Relaxed structures from a DFT study of Li on Sr's site in SrTiO3 (Pm-3m)

They can include metastable forms and reference structures, such as a clean host or a free molecule. Learned potentials proposed many of the starting structures, and made any amorphous part.

A periodic cell (1 Li, 36 O, 11 Sr and 12 Ti atoms, charge -1), relaxed in r2SCAN:
60
Lattice="3.9067 7.8133 3.9067 3.9067 3.9067 -7.8133 -3.9067 7.8133 -3.9067" pbc="T T T"
Ti 1.893 9.812 -9.817
Ti 1.89 13.667 -9.808
O 2.019 7.824 -9.621
O 2.017 15.656 -9.609
Sr 3.883 7.808 -7.821
O 1.913 9.914 -7.809
Sr -0.019 11.722 -7.838
O 2.058 13.572 -7.803
Sr 3.886 15.661 -7.827
O 1.931 7.832 -6.013
O 1.937 15.659 -6.003
Ti 1.933 5.847 -5.888
Ti 1.916 9.765 -5.894
O 3.932 9.752 -5.916
Ti 5.837 9.778 -5.871
O 0.022 13.666 -5.938
Ti 1.926 13.681 -5.886
Ti 5.842 13.692 -5.866
O 3.933 17.518 -5.889
O -1.831 7.839 -5.795
Ti -2.01 9.751 -5.847
O 0.027 9.836 -5.792
O 3.936 13.731 -5.773
O 2.037 3.93 -5.74
O 3.938 5.967 -5.737
O 2.012 11.745 -5.737
O -1.824 5.73 -3.907
O 1.887 6.009 -3.908
Sr -0.039 7.828 -3.921
Sr 3.883 7.826 -3.917
O 2.037 9.657 -3.905
O -1.966 9.956 -3.906
O 5.829 9.972 -3.901
Sr -0.016 11.737 -3.92
Sr 3.828 11.739 -3.913
Li 6.92 11.69 -3.924
O 5.989 13.507 -3.912
O 1.905 13.817 -3.909
Sr 3.88 15.638 -3.919
O 2.041 17.495 -3.914
O 1.957 3.933 -2.088
O 1.947 11.742 -2.08
Ti 1.914 5.862 -1.97
O -1.914 7.835 -2.023
O 0.023 9.764 -2.024
Ti 1.913 9.783 -1.968
Ti 5.841 9.775 -1.957
O 3.947 13.638 -2.037
O 0.023 5.904 -1.879
O 3.935 9.832 -1.885
O 0.03 13.7 -1.916
Ti 1.896 13.722 -1.946
O 2.012 7.836 -1.819
O 2.034 5.747 0.004
Sr -0.017 7.819 -0.018
Sr 3.882 7.825 0.015
O 1.892 9.917 0.002
Sr 3.893 11.722 -0.011
O 1.953 7.833 1.823
O 3.938 9.795 1.831

A periodic cell (1 Li, 78 O, 25 Sr and 26 Ti atoms, charge -1), relaxed in r2SCAN:
130
Lattice="11.72 3.9067 0 0 11.72 -3.9067 3.9067 0 11.72" pbc="T T T"
O 9.759 11.717 -2.064
O 7.845 9.732 -1.974
Ti 1.919 9.779 -1.968
O 1.995 11.714 -1.965
O 0.03 5.877 -1.876
O 3.943 9.783 -1.901
Ti 5.851 9.761 -1.93
Ti 9.768 9.759 -1.934
O 11.759 13.581 -1.9
O 7.851 13.71 -1.91
Ti 9.776 13.671 -1.946
O 2.022 7.804 -1.84
O 5.928 11.715 -1.839
O 1.98 2.078 0.022
Sr 3.913 3.895 0.016
Sr 7.765 3.892 0.018
Li 10.837 3.883 0.001
O 9.888 5.702 0.025
O 2.038 5.766 0.025
O 5.829 5.945 0.02
Sr 3.91 7.814 0.014
Sr 7.814 7.81 0.016
Sr 11.732 7.778 0.017
O 5.918 9.665 0.018
O 1.972 9.845 0.032
O 9.755 9.891 0.019
Sr 3.919 11.707 0.017
Sr 7.82 11.719 0.019
Sr 11.742 11.706 0.018
O 9.814 13.56 0.02
O 9.752 7.803 1.839
Ti 1.924 1.908 1.943
O 3.94 1.917 1.936
O 5.854 3.901 1.88
O 7.848 5.807 1.903
O 1.943 7.807 1.893
O 11.749 9.715 1.926
O 5.856 11.71 1.882
O 7.843 13.632 1.937
Ti 5.847 1.943 1.978
Ti 1.97 5.83 1.974
Ti 9.788 5.841 1.955
O 3.938 5.896 2.035
Ti 5.873 5.86 1.972
Ti 1.97 9.749 1.955
O 3.936 9.721 1.962
Ti 5.876 9.768 1.99
O 7.846 9.798 2.002
Ti 9.782 9.755 1.967
Ti 9.785 13.662 1.965
O 11.746 13.703 1.995
O 2.033 3.907 2.077
O 9.855 3.9 2.07
O 11.758 5.945 2.084
O 5.933 7.804 2.059
O 2.016 11.713 2.077
O 9.835 11.713 2.087
O 2.046 1.861 3.937
O 5.852 2.036 3.927
Sr 3.921 3.892 3.926
Sr 7.826 3.897 3.924
Sr 11.738 3.891 3.899
O 5.953 5.764 3.924
O 9.726 5.954 3.924
Sr 3.923 7.812 3.928
Sr 7.82 7.82 3.934
Sr 11.741 7.807 3.934
O 9.838 9.645 3.922
O 5.876 9.84 3.92
O 13.649 9.862 3.935
Sr 3.92 11.713 3.947
Sr 7.823 11.713 3.933
Sr 11.737 11.713 3.929
O 13.711 13.577 3.937
O 9.771 13.774 3.927
O 9.768 3.897 5.772
O 3.936 5.84 5.822
O 11.747 5.821 5.816
O 5.89 7.801 5.785
O 13.681 7.806 5.793
O 7.852 9.738 5.844
O 9.789 11.713 5.77
O 3.935 1.973 5.944
Ti 5.876 1.956 5.899
Ti 9.78 5.847 5.87
Ti 13.692 5.845 5.862
Ti 5.871 5.876 5.878
O 7.845 5.867 5.947
O 3.945 9.719 5.853
Ti 5.826 9.799 5.911
Ti 9.759 9.756 5.881
O 11.752 9.776 5.932
Ti 13.678 9.759 5.883
O 5.95 11.714 5.912
Ti 9.756 13.663 5.878
O 11.757 13.66 5.868
Ti 13.682 13.67 5.875
O 5.912 3.899 5.963
O 9.822 7.802 5.984
O 13.71 11.716 6.012
O 5.947 1.866 7.829
Sr 3.929 3.903 7.828
Sr 7.821 3.894 7.84
Sr 11.744 3.894 7.824
O 9.865 5.749 7.835
O 5.826 5.944 7.833
O 13.631 5.944 7.845
Sr 3.911 7.835 7.833
Sr 7.822 7.805 7.832
Sr 11.736 7.804 7.832
O 5.957 9.635 7.833
O 13.757 9.643 7.841
O 9.758 9.863 7.832
Sr 7.787 11.712 7.835
Sr 11.715 11.711 7.832
O 9.83 13.568 7.833
O 13.711 13.816 7.838
O 3.944 1.987 9.682
O 5.886 3.905 9.696
O 13.718 3.901 9.712
O 7.848 5.834 9.725
O 9.784 7.803 9.687
Ti 5.828 1.925 9.814
O 7.849 1.965 9.823
Ti 13.692 5.846 9.783
Ti 5.868 5.854 9.784
Ti 9.776 5.851 9.777
O 9.814 3.9 9.887
O 11.756 5.862 9.864
O 13.715 7.804 9.923

A periodic cell (1 Li, 36 O, 11 Sr and 12 Ti atoms, charge +1), relaxed in HSE06:
60
Lattice="3.9067 7.8133 3.9067 3.9067 3.9067 -7.8133 -3.9067 7.8133 -3.9067" pbc="T T T"
O 0.756 12.353 -10.113
O 2.009 9.96 -7.905
O 1.915 13.524 -7.884
Sr -0.028 7.791 -7.757
Sr 0.003 11.735 -7.757
Sr 3.963 11.706 -7.749
Sr 3.931 15.64 -7.74
O 3.956 5.789 -6.032
O 1.993 7.742 -5.994
O 0.02 9.778 -5.988
O 1.863 15.573 -5.96
O 3.919 9.673 -5.857
O 5.75 11.684 -5.949
O 3.91 13.751 -5.94
O -0.018 5.791 -5.774
Ti 1.83 5.839 -5.819
O -1.899 7.784 -5.762
Ti -1.876 9.836 -5.829
Ti 2.015 9.811 -5.821
O 2.048 11.682 -5.785
O -0.007 13.551 -5.832
Ti 2.021 13.718 -5.808
O 3.913 17.397 -5.772
O 1.949 3.872 -5.743
Ti 5.897 9.808 -5.747
Ti 5.937 13.539 -5.729
Li -3.405 8.216 -4.263
O 2.026 5.931 -3.954
O 1.91 9.675 -3.955
O -1.781 9.899 -3.962
Sr 0.035 3.874 -3.898
Sr 0.111 7.84 -3.94
O 5.859 9.761 -3.921
Sr 0.081 11.782 -3.908
O 5.697 13.578 -3.919
O 2.015 13.723 -3.914
Sr 3.913 7.852 -3.837
Sr 3.887 11.712 -3.841
O 1.825 3.887 -2.083
O -0.068 6.069 -2.049
O 3.887 9.813 -2.018
O 1.837 11.68 -1.987
O -0.01 13.707 -2.037
O -1.78 3.871 -1.85
Ti -1.908 5.638 -1.908
Ti 2.007 5.914 -1.895
O 2.078 7.785 -1.903
O -0.026 9.504 -1.923
Ti 2.036 9.795 -1.867
Ti 5.966 9.83 -1.916
Ti -1.812 9.882 -1.914
O -1.87 11.704 -1.886
Ti 1.875 13.746 -1.835
Sr 0.093 3.894 0.042
O 1.899 5.761 -0.042
Sr 3.963 7.83 0.025
O 5.781 9.655 -0.023
O 2.032 9.804 -0.001
O 1.88 13.632 0.038
O 3.91 9.609 2.096

A periodic cell (1 Li, 36 O, 11 Sr and 12 Ti atoms, charge -1), relaxed in HSE06:
60
Lattice="3.9067 7.8133 3.9067 3.9067 3.9067 -7.8133 -3.9067 7.8133 -3.9067" pbc="T T T"
O 1.976 7.799 -9.738
O 0.004 9.723 -9.688
O 2.002 11.721 -9.676
Sr -0.007 11.718 -7.863
O 1.902 5.923 -7.767
O 1.967 9.746 -7.773
O 1.965 13.697 -7.773
Ti 1.981 5.828 -5.939
Ti 1.95 9.75 -5.915
Ti -1.97 9.754 -5.91
Ti 1.938 13.675 -5.92
O 1.91 3.911 -5.784
O -0.009 5.884 -5.825
O 3.913 5.906 -5.792
O -1.988 7.813 -5.813
O 1.964 7.824 -5.795
O 0 9.751 -5.848
O 3.919 9.785 -5.843
O 1.944 11.72 -5.838
O 5.903 11.722 -5.798
O 0.008 13.669 -5.838
O 3.919 13.654 -5.843
O 1.958 15.619 -5.799
Sr -0.026 7.806 -3.957
Sr 3.929 11.716 -3.956
O 1.943 1.957 -3.854
O -1.901 5.819 -3.86
O 1.946 5.853 -3.866
Sr 3.9 7.814 -3.945
O 5.819 9.712 -3.862
O -1.887 9.81 -3.861
O 1.955 9.789 -3.874
Sr -0.004 11.718 -3.944
O 1.967 13.666 -3.865
Sr 3.907 15.622 -3.947
Ti -2.003 5.889 -2.034
Ti 1.917 5.852 -2.01
Ti -1.987 9.733 -2.04
Ti 1.934 9.768 -1.999
Ti 5.872 9.797 -2.038
Ti 1.96 13.678 -1.996
O 0.005 1.921 -1.899
O 1.95 3.903 -1.915
O 0.017 5.859 -1.912
O 1.959 7.817 -1.936
O 0.017 9.769 -1.911
O 3.908 9.764 -1.919
O -1.927 11.737 -1.927
O 1.948 11.727 -1.913
O 0.006 13.705 -1.912
Sr 3.905 7.817 -0.129
Sr -0.017 11.737 -0.052
Sr -0.013 3.885 -0.049
O 1.969 5.879 0.035
Sr -0.01 7.811 -0.032
O 1.971 9.755 0.037
Sr 3.89 11.719 -0.038
Ti 1.966 5.854 1.906
Ti 1.95 9.764 1.915
Li 3.9 7.804 2.867

A periodic cell (1 Li, 36 O, 11 Sr and 12 Ti atoms, net moment 1 μB), relaxed in HSE06:
60
Lattice="3.9067 7.8133 3.9067 3.9067 3.9067 -7.8133 -3.9067 7.8133 -3.9067" pbc="T T T"
O 0.015 9.694 -9.683
O 1.985 11.723 -9.67
Sr -0.003 11.726 -7.902
O 1.863 5.951 -7.765
O 1.988 9.735 -7.77
O 1.941 13.702 -7.776
Ti 1.992 5.836 -5.956
O 5.851 7.843 -5.852
O -0.011 9.742 -5.861
Ti -1.865 9.761 -5.921
Ti 2.007 9.764 -5.921
O 3.926 13.621 -5.866
Ti 1.883 13.669 -5.935
Ti 5.769 13.663 -5.914
O 1.904 3.919 -5.807
O -0.018 5.944 -5.798
O 3.909 5.91 -5.817
O 1.996 7.844 -5.776
O 3.933 9.858 -5.826
O 1.934 11.722 -5.847
O -0.005 13.636 -5.815
O 1.954 15.609 -5.81
Sr -0.001 7.805 -3.951
Sr 3.909 15.629 -3.962
O 1.942 1.968 -3.861
O -1.941 5.849 -3.863
O 1.968 5.827 -3.862
Sr 3.9 7.813 -3.946
O 5.846 9.726 -3.87
O -1.859 9.795 -3.859
O 1.944 9.809 -3.875
Sr 0.012 11.708 -3.936
Sr 3.926 11.709 -3.93
O 1.986 13.675 -3.865
Ti -1.995 9.719 -2.057
Ti -2.009 5.888 -2.048
Ti 1.887 5.869 -2.023
O 1.972 7.816 -1.964
Ti 1.936 9.767 -2.004
Ti 5.857 9.791 -2.04
Ti 1.974 13.663 -2.013
O -0.001 1.98 -1.873
O -1.859 3.876 -1.947
O 1.855 3.876 -1.9
O 0.01 5.905 -1.934
O 0.016 9.782 -1.895
O 3.919 9.755 -1.939
O 1.982 11.735 -1.912
O 0.011 13.624 -1.924
O 1.79 15.66 -1.903
Li 0.029 15.368 -0.868
Sr -0.036 7.81 -0.063
Sr 3.903 7.819 -0.107
Sr -0.033 11.724 -0.059
Sr 3.896 11.743 -0.075
Sr -0.014 3.9 -0.016
O 1.957 5.909 0.038
O 1.979 9.734 0.03
Ti 1.992 5.824 1.896
O 2.155 7.863 2.05

A periodic cell (1 Li, 36 O, 11 Sr and 12 Ti atoms, charge +1), relaxed in DD-RSH-CAM:
60
Lattice="3.9067 7.8133 3.9067 3.9067 3.9067 -7.8133 -3.9067 7.8133 -3.9067" pbc="T T T"
O 0.754 12.377 -10.05
O 1.993 9.925 -7.903
O 1.956 13.558 -7.881
Sr -0.026 7.792 -7.755
Sr 0.002 11.728 -7.736
Sr 3.969 11.7 -7.747
Sr 3.932 15.632 -7.743
O 3.955 5.81 -5.983
O 1.983 7.741 -5.975
O 3.918 9.681 -5.872
O 0.017 9.777 -5.946
O 5.762 11.678 -5.946
O -0.007 13.568 -5.861
O 3.917 13.73 -5.908
O 1.88 15.572 -5.937
O 1.937 3.866 -5.757
Ti 1.822 5.829 -5.829
O -1.889 7.776 -5.795
Ti -1.881 9.821 -5.841
Ti 2.015 9.802 -5.824
Ti 5.903 9.808 -5.756
O 2.029 11.68 -5.811
Ti 2.017 13.711 -5.806
O 3.915 17.402 -5.792
Ti 5.93 13.537 -5.744
Li -3.432 8.42 -4.158
O 1.994 5.91 -3.955
O 1.939 9.687 -3.957
O -1.841 9.864 -3.962
Sr 0.042 3.865 -3.899
Sr 0.117 7.832 -3.947
O 5.842 9.738 -3.923
Sr 0.083 11.777 -3.914
O 5.748 13.573 -3.92
O 1.99 13.701 -3.922
O 1.905 17.487 -3.926
Sr 3.913 7.845 -3.829
Sr 3.891 11.705 -3.846
O 1.846 3.886 -2.059
O -0.07 6.045 -2.022
O -0.026 9.527 -1.958
O 3.891 9.793 -1.996
O 1.858 11.672 -1.984
O -0.008 13.683 -2.03
O -1.801 3.859 -1.867
Ti -1.919 5.62 -1.919
Ti 2.002 5.909 -1.904
O 2.057 7.784 -1.929
Ti 2.037 9.786 -1.876
Ti 5.961 9.822 -1.932
Ti -1.81 9.897 -1.916
O -1.87 11.711 -1.913
O 3.89 13.606 -1.9
Ti 1.874 13.741 -1.839
Sr 0.09 3.923 0.035
O 1.917 5.779 -0.047
Sr 3.967 7.831 0.031
O 2.005 9.782 -0.006
O 1.917 13.616 0.033
O 3.909 9.626 2.06

A periodic cell (1 Li, 36 O, 11 Sr and 12 Ti atoms, charge -1), relaxed in DD-RSH-CAM:
60
Lattice="3.9067 7.8133 3.9067 3.9067 3.9067 -7.8133 -3.9067 7.8133 -3.9067" pbc="T T T"
O 1.976 7.796 -9.736
O 0.004 9.72 -9.692
O 2.003 11.719 -9.684
O 1.979 15.646 -9.735
Sr -0.005 11.719 -7.857
O 1.901 5.924 -7.765
O -1.953 9.772 -7.758
O 1.963 9.754 -7.767
O 1.962 13.685 -7.766
Ti 1.985 5.829 -5.939
Ti -1.968 9.754 -5.908
Ti 1.952 9.752 -5.909
Ti 1.94 13.672 -5.916
O 1.908 3.912 -5.789
O -0.012 5.882 -5.825
O 3.913 5.909 -5.79
O -1.993 7.814 -5.816
O 1.965 7.826 -5.805
O -0.001 9.75 -5.838
O 3.919 9.787 -5.838
O 1.943 11.719 -5.832
O 5.906 11.722 -5.806
O 0.007 13.668 -5.832
O 3.92 13.651 -5.839
O 1.959 15.617 -5.809
Sr -0.017 7.805 -3.951
O -1.896 5.811 -3.859
O 1.95 5.853 -3.861
Sr 3.902 7.813 -3.94
O 5.813 9.712 -3.859
O -1.889 9.817 -3.857
O 1.956 9.78 -3.869
Sr -0.004 11.722 -3.936
Sr 3.922 11.717 -3.948
O 1.967 13.67 -3.863
Sr 3.905 15.625 -3.942
Ti -2.003 5.89 -2.037
Ti 1.919 5.852 -2.006
Ti -1.988 9.73 -2.043
Ti 1.934 9.769 -1.995
Ti 5.877 9.802 -2.041
Ti 1.96 13.679 -1.993
O 0.005 1.916 -1.908
O 1.945 3.902 -1.917
O 0.017 5.862 -1.917
O 1.959 7.815 -1.931
O 0.017 9.766 -1.916
O 3.905 9.767 -1.917
O 1.942 11.727 -1.92
O 0.004 13.71 -1.914
Sr 3.91 7.82 -0.142
Sr -0.012 3.894 -0.042
O 1.961 5.871 0.038
Sr -0.01 7.811 -0.031
O 1.964 9.761 0.037
Sr -0.018 11.728 -0.046
Sr 3.895 11.716 -0.034
Ti 1.966 5.856 1.91
Ti 1.952 9.765 1.919
Li 3.899 7.806 2.791

A periodic cell (1 Li, 36 O, 11 Sr and 12 Ti atoms, net moment 1 μB), relaxed in DD-RSH-CAM:
60
Lattice="3.9067 7.8133 3.9067 3.9067 3.9067 -7.8133 -3.9067 7.8133 -3.9067" pbc="T T T"
O 0.016 9.702 -9.696
O 1.995 11.724 -9.691
Sr -0.002 11.727 -7.912
O 1.866 5.941 -7.764
Sr 3.893 7.821 -7.825
O 1.977 9.749 -7.772
O -1.942 9.767 -7.772
O 1.936 13.688 -7.772
Ti 1.994 5.839 -5.949
O 0 9.712 -5.858
Ti -1.844 9.76 -5.913
Ti 2.012 9.763 -5.912
O 3.919 13.633 -5.863
Ti 1.879 13.671 -5.925
Ti 5.756 13.66 -5.9
O 1.893 3.92 -5.805
O -0.025 5.95 -5.811
O 3.909 5.9 -5.823
O 2.005 7.837 -5.8
O 5.846 7.837 -5.841
O 3.926 9.846 -5.834
O 1.924 11.722 -5.837
O -0.004 13.654 -5.818
O 1.955 15.616 -5.823
Sr 3.915 15.627 -3.961
O -1.929 5.835 -3.867
O 1.961 5.844 -3.859
Sr 0.004 7.806 -3.938
Sr 3.903 7.816 -3.942
O 5.841 9.733 -3.869
O -1.855 9.822 -3.86
O 1.952 9.795 -3.873
Sr 0.019 11.717 -3.922
Sr 3.928 11.706 -3.931
O 1.972 13.687 -3.859
Ti -1.987 9.723 -2.054
Ti -2.006 5.891 -2.044
Ti 1.897 5.864 -2.012
O 1.958 7.815 -1.953
Ti 1.937 9.763 -1.993
Ti 5.866 9.794 -2.036
Ti 1.974 13.666 -2.004
O 0.01 2.01 -1.88
O -1.879 3.875 -1.942
O 1.889 3.877 -1.916
O 0.013 5.885 -1.935
O 0.02 9.788 -1.902
O 3.916 9.762 -1.931
O 1.992 11.733 -1.928
O 0.003 13.622 -1.915
O 1.767 15.662 -1.894
Li 0.005 15.304 -0.889
Sr -0.037 7.811 -0.07
Sr 3.906 7.822 -0.104
Sr -0.042 11.729 -0.065
Sr 3.898 11.755 -0.084
O 1.957 5.888 0.043
O 1.974 9.75 0.031
Ti 1.981 5.833 1.905
O 2.144 7.854 2.032

A periodic cell (36 O, 12 Sr and 12 Ti atoms), relaxed in DD-RSH-CAM:
60
Lattice="3.9067 7.8133 3.9067 3.9067 3.9067 -7.8133 -3.9067 7.8133 -3.9067" pbc="T T T"
Sr 0.017 7.827 -7.795
Sr 3.924 7.822 -7.794
O 1.958 9.794 -7.845
Sr 0.024 11.737 -7.798
O 1.927 13.639 -7.842
O 1.979 3.895 -5.858
O 3.895 5.894 -5.9
O -1.927 7.8 -5.86
O 1.907 7.803 -5.918
O 3.896 9.726 -5.868
O -0.015 9.798 -5.899
O 1.981 11.707 -5.856
O -0.015 13.624 -5.865
O 3.892 13.71 -5.9
O 1.903 15.614 -5.916
O 3.889 17.537 -5.869
Ti 1.969 5.89 -5.832
Ti -1.929 9.799 -5.838
Ti 1.973 9.796 -5.831
Ti 5.876 9.768 -5.837
Ti 1.981 13.703 -5.836
Sr 0.016 3.922 -3.893
O 1.961 5.881 -3.936
Sr -3.889 7.824 -3.889
Sr 0.015 7.83 -3.885
Sr 3.926 7.83 -3.892
O 1.928 9.728 -3.941
O -1.949 9.792 -3.938
O 5.866 9.793 -3.938
Sr 0.015 11.738 -3.885
Sr 3.921 11.739 -3.886
O 5.835 13.642 -3.94
O 1.96 13.695 -3.937
O -1.93 3.914 -1.953
O 1.901 3.892 -2.01
O -0.014 5.894 -1.993
O -2.004 7.815 -2.01
O -0.014 9.723 -1.963
O 3.888 9.797 -1.994
O 1.904 11.706 -2.011
O 3.9 13.63 -1.962
O -0.009 13.708 -1.993
Ti -1.92 5.855 -1.925
Ti 1.985 5.892 -1.928
O 1.98 7.798 -1.95
Ti -1.929 9.767 -1.929
Ti 1.981 9.797 -1.926
Ti 5.892 9.796 -1.93
O -1.925 11.72 -1.949
Ti 1.97 13.704 -1.926
O 1.929 5.825 -0.03
Sr 0.013 7.826 0.012
Sr 3.928 7.832 0.014
O 5.832 9.73 -0.031
O 1.957 9.794 -0.032
Sr 0.017 11.727 0.013
O 1.928 13.64 -0.031
O 1.902 7.815 1.894
O 3.889 9.726 1.942
Ti 1.98 9.762 1.981

A periodic cell (1 Li, 36 O, 11 Sr and 12 Ti atoms, charge +1), relaxed in HSE06:
60
Lattice="3.9067 7.8133 3.9067 3.9067 3.9067 -7.8133 -3.9067 7.8133 -3.9067" pbc="T T T"
O 0.746 12.336 -10.067
Ti 1.992 9.55 -9.726
O 1.987 9.952 -7.899
O 1.942 13.543 -7.879
Sr -0.023 7.791 -7.764
Sr -0.001 11.729 -7.734
Sr 3.937 15.636 -7.743
O 3.953 5.786 -6.002
O 1.993 7.745 -5.987
O 0.017 9.773 -5.952
O 3.922 9.682 -5.873
O 5.76 11.681 -5.95
O -0.007 13.561 -5.85
O 3.915 13.741 -5.917
O 1.877 15.575 -5.941
O 1.937 3.869 -5.762
Ti 1.828 5.836 -5.825
O -1.901 7.779 -5.801
Ti -1.879 9.824 -5.841
Ti 2.023 9.805 -5.821
Ti 5.903 9.806 -5.754
O 2.032 11.684 -5.799
Ti 2.02 13.714 -5.802
O 3.913 17.403 -5.792
Ti 5.935 13.539 -5.741
Li -3.428 8.39 -4.181
O 1.999 5.913 -3.951
O 1.931 9.685 -3.951
O -1.835 9.849 -3.958
Sr 0.039 3.87 -3.896
Sr 0.11 7.83 -3.949
O 5.843 9.741 -3.923
Sr 0.079 11.77 -3.908
O 5.743 13.577 -3.92
O 1.996 13.701 -3.916
O 1.901 17.483 -3.925
Sr 3.917 7.838 -3.835
Sr 3.893 11.711 -3.847
O 1.835 3.887 -2.063
O -0.068 6.066 -2.025
O 3.893 9.799 -1.997
O 1.847 11.676 -1.98
O -0.011 13.684 -2.034
O -1.795 3.875 -1.863
Ti 2.008 5.914 -1.898
O 2.068 7.786 -1.921
O -0.023 9.508 -1.947
Ti 2.044 9.793 -1.871
Ti 5.968 9.828 -1.929
Ti -1.808 9.874 -1.914
O -1.873 11.7 -1.911
O 3.89 13.602 -1.9
Ti 1.869 13.746 -1.84
Sr 0.089 3.911 0.034
O 1.916 5.774 -0.039
Sr 3.967 7.829 0.025
O 2.002 9.795 -0.001
O 1.908 13.636 0.034
Sr 0.067 7.797 0.068
O 3.909 9.626 2.056

A periodic cell (1 Li, 36 O, 11 Sr and 12 Ti atoms, charge +1), relaxed in r2SCAN:
60
Lattice="3.9067 7.8133 3.9067 3.9067 3.9067 -7.8133 -3.9067 7.8133 -3.9067" pbc="T T T"
O 0.766 12.295 -10.117
O 2.032 15.606 -9.685
O 2.014 9.977 -7.881
O 1.906 13.515 -7.873
Sr -0.021 11.723 -7.768
Sr 3.93 15.651 -7.758
O 3.955 5.785 -6.03
O 2.004 7.759 -5.986
O 0.029 9.78 -5.978
O 1.854 15.592 -5.951
O 5.757 11.695 -5.946
O 3.915 13.767 -5.95
O -0.027 5.788 -5.757
Ti 1.846 5.82 -5.842
O -1.901 7.802 -5.78
O 3.921 9.685 -5.832
Ti -1.897 9.805 -5.844
Ti 2.01 9.795 -5.836
Ti 5.896 9.806 -5.784
O 2.049 11.7 -5.768
O 0.003 13.55 -5.813
Ti 5.924 13.56 -5.763
Ti 2.008 13.698 -5.83
O 1.944 3.888 -5.741
O 3.922 17.382 -5.748
Li -3.415 8.158 -4.261
Sr 0.09 7.826 -3.965
O 2.032 5.947 -3.934
Sr 3.907 7.838 -3.855
O 1.903 9.681 -3.92
O 5.881 9.771 -3.908
O -1.765 9.893 -3.934
Sr 3.901 11.696 -3.876
Sr 0.072 11.766 -3.926
O 5.674 13.595 -3.905
O 2.029 13.724 -3.896
Sr 3.882 15.594 -3.868
O 1.818 3.903 -2.064
O -0.013 13.71 -2.052
O -0.052 6.092 -2.04
O 3.907 9.832 -2.022
O 1.833 11.7 -1.967
O -1.768 3.887 -1.854
Ti -1.921 5.667 -1.921
Ti 1.996 5.9 -1.914
O 2.097 7.802 -1.873
O -0.009 9.508 -1.899
Ti 2.036 9.778 -1.891
Ti 5.952 9.81 -1.942
Ti -1.81 9.871 -1.935
Ti 1.892 13.721 -1.873
O 0.011 1.797 -1.787
Sr 0.085 3.886 0.021
O 1.891 5.761 -0.018
Sr 3.958 7.817 0.017
O 5.777 9.675 -0.002
O 2.047 9.817 0.022
Sr 3.936 11.686 0.002
Sr 0.058 7.793 0.058
O 1.867 13.67 0.054

A periodic cell (1 Li, 36 O, 11 Sr and 12 Ti atoms, charge +1), relaxed in DD-RSH-CAM:
60
Lattice="3.9067 7.8133 3.9067 3.9067 3.9067 -7.8133 -3.9067 7.8133 -3.9067" pbc="T T T"
O 0.755 12.38 -10.099
O 1.998 9.937 -7.906
O 1.93 13.55 -7.88
Sr -0.026 7.789 -7.76
Sr 0.007 11.74 -7.755
Sr 3.931 15.637 -7.738
O 3.952 5.811 -6.017
O 1.982 7.745 -5.976
O 0.02 9.769 -5.972
O 3.919 9.685 -5.86
O 5.765 11.682 -5.94
O 3.906 13.728 -5.931
O 1.877 15.575 -5.938
O 1.937 3.87 -5.754
Ti 1.823 5.84 -5.827
O -1.909 7.786 -5.764
Ti -1.872 9.834 -5.831
Ti 2.018 9.807 -5.824
O 2.021 11.683 -5.801
O -0.01 13.563 -5.844
Ti 2.023 13.717 -5.808
O 3.91 17.407 -5.779
Ti 5.901 9.806 -5.749
Ti 5.941 13.534 -5.73
Li -3.385 8.251 -4.247
O 2.008 5.915 -3.955
O 1.921 9.688 -3.956
O -1.792 9.898 -3.961
Sr 0.045 3.866 -3.902
Sr 0.118 7.833 -3.94
O 5.847 9.745 -3.919
Sr 0.08 11.783 -3.911
O 5.705 13.583 -3.916
O 2 13.709 -3.91
Sr 3.916 7.841 -3.829
Sr 3.892 11.71 -3.845
O 1.843 3.89 -2.073
O -0.069 6.04 -2.041
O 3.887 9.8 -2.009
O 1.85 11.679 -1.98
O -0.009 13.694 -2.031
O -1.805 3.862 -1.866
Ti -1.91 5.627 -1.916
Ti 2.014 5.912 -1.898
O 2.054 7.787 -1.927
O -0.025 9.523 -1.927
Ti 2.042 9.791 -1.864
Ti 5.965 9.826 -1.924
Ti -1.811 9.892 -1.918
O -1.87 11.713 -1.902
O 3.885 13.613 -1.878
O 0.003 1.815 -1.818
Ti 1.873 13.738 -1.837
Sr 0.091 3.905 0.033
O 1.906 5.773 -0.044
Sr 3.966 7.829 0.024
O 5.797 9.668 -0.02
O 2.018 9.787 0.003
O 1.89 13.624 0.038
Sr 0.068 7.787 0.067

A periodic cell (1 Li, 36 O, 11 Sr and 12 Ti atoms, charge +1), relaxed in r2SCAN:
60
Lattice="3.9067 7.8133 3.9067 3.9067 3.9067 -7.8133 -3.9067 7.8133 -3.9067" pbc="T T T"
O 0.758 12.279 -10.088
O 2.004 9.982 -7.88
O 1.921 13.515 -7.859
Sr 3.931 15.649 -7.762
Sr -0.016 11.721 -7.745
O 3.946 5.771 -6.015
O 2.005 7.76 -5.983
O 0.026 9.783 -5.954
O 5.746 11.688 -5.953
Ti -1.901 9.806 -5.858
O 3.922 13.772 -5.935
O 1.85 15.594 -5.943
Ti 1.838 5.82 -5.845
O -1.889 7.799 -5.79
O 3.924 9.68 -5.844
Ti 2.012 9.789 -5.842
Ti 5.9 9.803 -5.786
O 2.052 11.698 -5.767
O -0.002 13.544 -5.823
Ti 5.923 13.555 -5.772
Ti 2.003 13.701 -5.824
O 3.915 17.388 -5.765
O 1.956 3.885 -5.741
Li -3.418 8.281 -4.216
Sr 0.093 7.825 -3.962
O 2.026 5.941 -3.932
Sr 3.916 7.833 -3.855
O 1.917 9.677 -3.925
O 5.865 9.758 -3.911
O -1.805 9.859 -3.938
Sr 3.908 11.705 -3.865
Sr 0.069 11.756 -3.92
O 5.705 13.597 -3.909
O 2.017 13.715 -3.898
Sr 3.886 15.594 -3.87
O 1.819 3.903 -2.058
O -0.016 13.696 -2.051
O -0.051 6.102 -2.027
O 3.907 9.831 -2.01
Ti 5.948 9.806 -1.956
O 1.834 11.698 -1.973
O -1.764 3.887 -1.858
Ti -1.926 5.676 -1.926
Ti 1.986 5.9 -1.913
O 2.099 7.799 -1.881
O -0.001 9.495 -1.912
Ti -1.809 9.849 -1.929
Ti 2.041 9.784 -1.895
O -1.878 11.69 -1.883
O 3.878 13.606 -1.864
Ti 1.881 13.724 -1.878
O 0.01 1.809 -1.819
Sr 0.081 3.891 0.019
O 1.899 5.76 -0.012
Sr 3.963 7.822 0.019
O 5.795 9.683 -0.009
O 2.027 9.817 0.021
Sr 3.933 11.684 -0.003
O 1.892 13.667 0.042
Sr 0.065 7.796 0.062
